Relaxed structures: La2W2O9

In La2W2O9, one W atom in 4 (6-fold site) was replaced by Y, Rh or Lu. All runs used one cell of 26 atoms, in which the atoms and the lattice relaxed.

Y substituting for W (6-fold site) in La2W2O9 (P-1), 1 in 4, spin-polarized, relaxed in PBEsol:
26
Lattice="-6.7527 0.0578 0.2374 -0.5221 -2.5858 -6.8014 -0.5126 -7.5071 -0.0838" pbc="T T T"
O -5.244 -8.594 -6.457
O -2.281 -6.098 -6.31
O -5.171 -4.646 -5.922
O -1.129 -8.625 -5.611
W -3.055 -4.611 -5.369
Y -5.846 -2.622 -5.113
La -3.284 -8.25 -4.952
La -6.75 -6.442 -4.934
O -4.165 -5.879 -4.479
O -1.425 -4.424 -4.529
O -3.641 -3.021 -4.522
O -5.694 -8.353 -3.83
O -1.698 -6.955 -3.353
O -6.27 -2.689 -3.01
O -6.242 -5.59 -2.536
O -2.194 -1.715 -2.523
O -4.03 -6.998 -1.984
O -3.623 -4.202 -1.951
La -1.183 -3.977 -2.023
W -1.964 -7.679 -1.72
La -4.563 -1.898 -1.664
W -4.849 -5.401 -1.412
O -6.596 -0.658 -0.793
O -1.989 -6.104 -0.668
O -5.884 -3.947 -0.603
O -2.468 -1.079 -0.153

Y substituting for W (6-fold site) in La2W2O9 (P-1), 1 in 4, spin-polarized, relaxed in r2SCAN:
26
Lattice="-6.826 0.0697 0.239 -0.524 -2.6153 -6.8607 -0.5059 -7.5383 -0.1059" pbc="T T T"
O -5.3 -8.655 -6.541
O -2.303 -6.148 -6.348
O -5.226 -4.686 -5.988
O -1.126 -8.712 -5.609
W -3.034 -4.618 -5.43
Y -5.881 -2.668 -5.159
La -3.334 -8.276 -5.007
La -6.796 -6.464 -4.99
O -1.403 -4.413 -4.627
O -3.671 -3.063 -4.562
O -4.184 -5.864 -4.549
O -5.742 -8.39 -3.896
O -1.723 -6.959 -3.387
O -6.324 -2.708 -3.056
O -6.292 -5.592 -2.583
O -2.229 -1.696 -2.535
O -4.094 -7.024 -2.009
La -1.2 -3.992 -2.034
O -3.676 -4.236 -1.948
W -1.966 -7.685 -1.755
La -4.611 -1.903 -1.688
W -4.905 -5.442 -1.446
O -6.689 -0.68 -0.843
O -1.972 -6.147 -0.71
O -5.969 -3.992 -0.614
O -2.477 -1.076 -0.146

Rh substituting for W (6-fold site) in La2W2O9 (P-1), 1 in 4, spin-polarized, relaxed in HSE06:
26
Lattice="-6.9936 -0.0709 0.0019 -0.8255 -2.4184 -6.8325 -0.6654 -7.3547 0.0331" pbc="T T T"
O -5.82 -8.172 -6.409
O -6.354 -3.452 -6.266
O -2.382 -6.121 -6.17
W -3.303 -4.598 -5.445
O -8.135 -8.517 -5.154
La -3.561 -8.076 -5.035
O -4.07 -2.942 -4.966
Rh -5.969 -2.188 -5.031
La -7.153 -6.248 -4.921
O -4.607 -5.664 -4.842
O -1.856 -4.263 -4.427
O -5.887 -8.109 -3.907
O -6.379 -3.117 -3.559
O -2.059 -6.697 -3.256
O -2.613 -1.693 -2.855
O -6.626 -5.565 -2.391
O -3.868 -4.214 -1.963
La -1.336 -3.613 -1.892
W -2.442 -7.603 -1.785
O -4.425 -6.941 -1.804
La -4.913 -1.806 -1.823
O -0.338 -1.304 -1.586
W -5.185 -5.263 -1.356
O -6.095 -3.73 -0.657
O -2.224 -6.392 -0.481
O -2.695 -1.682 -0.388

Rh substituting for W (6-fold site) in La2W2O9 (P-1), 1 in 4, spin-polarized, relaxed in PBEsol:
26
Lattice="-6.9702 -0.0458 -0.0147 -0.8304 -2.3898 -6.7729 -0.6377 -7.2863 0.0355" pbc="T T T"
O -5.789 -8.087 -6.355
O -6.31 -3.488 -6.209
O -2.357 -6.053 -6.124
W -3.28 -4.533 -5.39
O -8.118 -8.438 -5.144
La -3.548 -7.964 -4.989
Rh -5.958 -2.154 -4.991
La -7.107 -6.128 -4.911
O -4.068 -2.885 -4.885
O -4.586 -5.614 -4.773
O -1.82 -4.181 -4.377
O -5.862 -7.986 -3.863
O -6.381 -3.089 -3.484
O -2.025 -6.616 -3.281
O -2.593 -1.686 -2.851
O -6.618 -5.523 -2.403
O -3.845 -4.139 -1.983
La -1.326 -3.591 -1.886
W -2.399 -7.518 -1.783
O -4.383 -6.872 -1.822
La -4.894 -1.786 -1.793
O -0.313 -1.28 -1.562
W -5.164 -5.205 -1.373
O -6.082 -3.678 -0.656
O -2.196 -6.261 -0.494
O -2.676 -1.629 -0.393

Rh substituting for W (6-fold site) in La2W2O9 (P-1), 1 in 4, spin-polarized, relaxed in r2SCAN:
26
Lattice="-7.0335 -0.0273 -0.0035 -0.8204 -2.4134 -6.8342 -0.6242 -7.2747 0.0057" pbc="T T T"
O -5.794 -8.135 -6.454
O -2.356 -6.038 -6.186
O -6.365 -3.534 -6.22
W -3.295 -4.525 -5.449
O -8.15 -8.443 -5.23
La -3.54 -7.989 -5.066
La -7.13 -6.075 -4.974
Rh -6.018 -2.179 -5.02
O -4.111 -2.905 -4.897
O -4.59 -5.626 -4.845
O -1.839 -4.155 -4.444
O -5.899 -7.988 -3.943
O -6.442 -3.097 -3.511
O -2 -6.609 -3.337
O -2.598 -1.676 -2.851
O -6.642 -5.543 -2.407
O -3.883 -4.12 -1.992
O -4.376 -6.843 -1.888
La -1.344 -3.643 -1.889
W -2.381 -7.493 -1.837
La -4.94 -1.759 -1.81
O -0.322 -1.266 -1.56
W -5.188 -5.206 -1.389
O -6.123 -3.683 -0.672
O -2.183 -6.199 -0.579
O -2.706 -1.57 -0.368

Lu substituting for W (6-fold site) in La2W2O9 (P-1), 1 in 4, spin-polarized, relaxed in HSE06:
26
Lattice="-7.0075 0.0016 0.1024 -0.705 -2.5958 -6.9446 -0.5927 -7.5348 -0.0905" pbc="T T T"
O -5.566 -8.41 -6.627
O -2.26 -6.268 -6.327
O -6.208 -4.315 -6.309
O -1.169 -8.625 -5.458
W -3.134 -4.744 -5.527
Lu -5.896 -2.417 -5.273
La -3.505 -8.236 -5.139
La -7.049 -6.406 -4.998
O -3.838 -3.087 -5.037
O -4.428 -5.824 -4.9
O -1.662 -4.481 -4.525
O -5.947 -8.349 -3.968
O -1.936 -6.959 -3.356
O -6.445 -2.992 -3.292
O -2.581 -1.683 -2.826
O -6.483 -5.573 -2.614
O -3.793 -4.259 -2.042
O -4.358 -7.058 -1.873
La -1.26 -3.7 -1.934
W -2.33 -7.776 -1.828
La -4.847 -1.867 -1.818
W -5.091 -5.346 -1.48
O -0.282 -1.259 -1.436
O -6.11 -3.942 -0.71
O -2.099 -6.492 -0.581
O -2.685 -1.61 -0.351

Lu substituting for W (6-fold site) in La2W2O9 (P-1), 1 in 4, spin-polarized, relaxed in PBEsol:
26
Lattice="-6.9531 0.0473 0.0918 -0.692 -2.5519 -6.8839 -0.539 -7.4232 -0.0882" pbc="T T T"
O -5.422 -8.353 -6.585
O -2.218 -6.125 -6.312
O -6.195 -4.099 -6.285
O -1.06 -8.432 -5.461
W -3.124 -4.636 -5.461
Lu -5.93 -2.36 -5.152
La -3.356 -8.118 -5.131
La -6.96 -6.195 -5.018
O -3.845 -2.999 -4.915
O -4.377 -5.774 -4.83
O -1.633 -4.365 -4.463
O -5.8 -8.125 -3.925
O -1.857 -6.835 -3.393
O -6.372 -2.949 -3.203
O -2.532 -1.697 -2.807
O -6.449 -5.524 -2.553
O -4.254 -6.961 -1.96
O -3.729 -4.17 -2.044
W -2.265 -7.656 -1.855
La -1.214 -3.724 -1.941
La -4.827 -1.83 -1.741
W -5.017 -5.267 -1.457
O -0.263 -1.262 -1.424
O -6.009 -3.849 -0.659
O -2.045 -6.313 -0.627
O -2.687 -1.491 -0.332

Lu substituting for W (6-fold site) in La2W2O9 (P-1), 1 in 4, spin-polarized, relaxed in r2SCAN:
26
Lattice="-6.9981 0.0492 0.1208 -0.6682 -2.6054 -6.9463 -0.5409 -7.4901 -0.1198" pbc="T T T"
O -5.453 -8.469 -6.661
O -2.229 -6.208 -6.363
O -6.15 -4.235 -6.32
O -1.085 -8.583 -5.532
W -3.112 -4.69 -5.52
La -3.396 -8.211 -5.181
Lu -5.933 -2.407 -5.208
La -6.992 -6.316 -5.041
O -4.391 -5.822 -4.912
O -3.866 -3.079 -4.928
O -1.612 -4.417 -4.548
O -5.892 -8.253 -3.974
O -1.854 -6.912 -3.428
O -6.435 -2.945 -3.236
O -2.519 -1.692 -2.794
O -6.457 -5.551 -2.599
O -4.268 -7.002 -1.984
O -3.755 -4.215 -2.05
W -2.233 -7.717 -1.877
La -1.221 -3.815 -1.94
La -4.819 -1.854 -1.784
W -5.034 -5.336 -1.485
O -0.224 -1.204 -1.382
O -2.032 -6.336 -0.684
O -6.052 -3.921 -0.675
O -2.686 -1.461 -0.304
